Computed properties of BaYGe2 (Cmcm)

This crystal was modelled from BaLaSi2 (Cmcm) by replacing Si by Ge, then replacing La by Y.

We optimised the atoms and lattice with plane-wave PBEsol, keeping the symmetry. We then ran the hybrid HSE06 on the result. For comparison we relaxed it with the machine-learned potential PET-OMat-S and r2SCAN.

Computing times, on virtual CPUs of a shared AMD EPYC server
Method | k-points | One run
PBEsol | 8×8×5 | 25 s on 1 CPU
r2SCAN | 8×8×5 | 65 s on 1 CPU
HSE06 | 7×7×4 | 3.9 min on 6 CPUs
HSE12s | 7×7×4 | 5.3 min on 6 CPUs
PET-OMat-S | n/a | under 1 s on 1 CPU
One run is the wall time to compute the 8-atom cell from scratch, at fixed geometry with those k-points, plus any analysis of its bands, orbitals and charges, which differs between methods.

HSE06 tends to make a metal's bands too wide and its moments too large, so a GGA is often nearer to measurement. The density of states is a broadened average over interpolated bands, and can be 20% or more from the value at the Fermi level itself.

The crystal is orthorhombic (Cmcm). Its primitive cell in extended XYZ format, in Å:
8
Lattice="2.1895 -7.4753 0 2.1895 7.4753 0 0 0 6.5391" pbc="T T T"
Ge 2.19 -1.243 0.341
Ge 2.19 1.243 6.198
Ge 2.19 1.243 3.611
Ge 2.19 -1.243 2.929
Ba 2.19 -4.104 4.904
Ba 2.19 4.104 1.635
Y 2.19 6.891 4.904
Y 2.19 -6.891 1.635

Property | Method and value
Formation energy (eV/atom) | PBEsol gives −0.756, PET-OMat-S gives −0.691, r2SCAN gives −0.777
Volume per atom (Å³) | PBEsol gives 26.76, PET-OMat-S gives 28.15, r2SCAN gives 27.90
Bulk modulus (GPa) | PET-OMat-S gives 45
Density of states at E_F (states/eV per atom) | PBEsol gives 0.74, HSE06 gives 0.60, r2SCAN gives 0.69

It has no band gap in PBEsol. It has none in HSE06 or HSE12s either.

At 0 K, PET-OMat-S finds no imaginary vibration in a supercell of 64 atoms.